Relaxed structures: Li2CdSb

In Li2CdSb, every Sb atom was replaced by Ge, Sn or Pb. Each began in the structure of Li2CdSb, and the atoms and the lattice relaxed within its symmetry.

Li2CdSb (Fm-3m), relaxed in PBEsol (VASP):
{"group": "Fm-3m", "cell": {"a": 6.699}, "sites": [["Cd", "4a", 0, 0, 0], ["Li", "8c", 0.25, 0.25, 0.25], ["Sb", "4b", 0, 0, 0.5]]}

Li2CdPb (Fm-3m), held on the lattice of Li2CdSb, relaxed in PBEsol (VASP):
{"group": "Fm-3m", "cell": {"a": 6.699}, "sites": [["Cd", "4a", 0, 0, 0], ["Li", "8c", 0.25, 0.25, 0.25], ["Pb", "4b", 0, 0, 0.5]]}
